BaAuAgGe2 (I-4m2)

The starting structure is a calculated one from the Alexandria database (agm005016349).

The geometry is from r2SCAN (our DFT code, 500 eV cutoff) under symmetry constraints. Values from PBEsol (our DFT code) and the machine-learned potential PET-MAD-S 1.6 follow a separate relaxation.

Computing times, on virtual CPUs of a shared AMD EPYC server
Method | k-points | One run
r2SCAN (our DFT code) | 9×9×9 | 90 s on 1 CPU
r2SCAN (VASP) | 9×9×9 | not given
PBEsol (our DFT code) | 9×9×9 | 51 s on 1 CPU
TASK (VASP) | 9×9×9 | not given
r2SCAN+SOC (our DFT code) | 9×9×9 | 1.8 min on 2 CPUs
HSE06 (our DFT code) | 9×9×9 | 98 s on 8 CPUs
PET-MAD-S 1.6 | n/a | under 1 s on 1 CPU
One run is the wall time to compute the 5-atom cell from scratch, at fixed geometry with those k-points, plus any analysis of its bands, orbitals and charges, which differs between methods.

The density of states is a broadened average over interpolated bands, and can be 20% or more from the value at the Fermi level itself.

Formation energy (eV/atom): r2SCAN gives −0.447, PBEsol gives −0.467, PET-MAD-S 1.6 gives −0.451
Volume per atom (Å³): r2SCAN gives 22.83, PBEsol gives 22.07, PET-MAD-S 1.6 gives 22.61
Bulk modulus (GPa): PBEsol gives 72, PET-MAD-S 1.6 gives 67
Density of states at E_F (states/eV per atom): r2SCAN gives 0.35, PBEsol gives 0.36
Shear modulus (GPa): PBEsol gives 36, PET-MAD-S 1.6 gives 33
Debye temperature from elasticity (K): PBEsol gives 238, PET-MAD-S 1.6 gives 229
Highest phonon at Γ (cm⁻¹): PBEsol gives 185, PET-MAD-S 1.6 gives 190

It has no band gap in r2SCAN. It has none in HSE06 either.

At 0 K, PBEsol finds no imaginary vibration at the zone centre.

Tetragonal, I-4m2 (No. 119), with a = 4.629 Å, c = 10.656 Å
Ge 4e (0, 0, 0.3793)
Ag 2c (0, 1/2, 1/4)
Ba 2a (0, 0, 0)
Au 2d (1/2, 0, 1/4)